Ta3V3RhSb (R3)

Ta3V3RhSb was derived from V6RhSb (Pm-3) by replacing 50% of the V by Ta in an ordered pattern.

Method
Structure relaxed by PBEsol in our DFT code. Relaxed separately: the machine-learned potential MACE-MPA-0.

Computing times, on virtual CPUs of a shared AMD EPYC server
Method | k-points | One run
PBEsol (our DFT code) | 8×8×8 | 79 s on 1 CPU
r2SCAN (VASP) | 8×8×8 | not given
HSE06 (our DFT code) | 8×8×8 | 1.7 min on 8 CPUs
MACE-MPA-0 | n/a | under 1 s on 1 CPU
One run is the wall time to compute the 8-atom cell from scratch, at fixed geometry with those k-points, plus any analysis of its bands, orbitals and charges, which differs between methods.

Structure
The crystal is trigonal (R3). Its primitive cell in fractional coordinates:
a, b, c = 5.007, 5.007, 5.007 Å; α, β, γ = 90°, 90°, 90°
Ta 0.2344 0.996 0.4951
Ta 0.5049 0.7656 0.996
Ta 0.004 0.4951 0.7656
V 0.7438 0.9963 0.4941
V 0.5059 0.2562 0.9963
V 0.0037 0.4941 0.2562
Rh 0.9945 0.0055 0.0055
Sb 0.5088 0.4912 0.4912

Properties
Formation energy (eV/atom): PBEsol gives −0.171, MACE-MPA-0 gives −0.200
Volume per atom (Å³): PBEsol gives 15.69, MACE-MPA-0 gives 16.32
Bulk modulus (GPa): MACE-MPA-0 gives 210

It has no band gap in PBEsol. It has none in HSE06 either. The hybrid r2SCANh in the program VASP has no result, as it ends with partly filled bands, in which exact exchange at long range can trap a run. The hybrid r2SCANh+SOC in our DFT code has no result, as its electronic state failed the program's own checks.

Stability
At 0 K, MACE-MPA-0 finds no imaginary vibration in a supercell of 64 atoms. Its PBEsol energy of mixing from V6RhSb and Ta6RhSb in the Pm-3 structure is +15 meV/atom.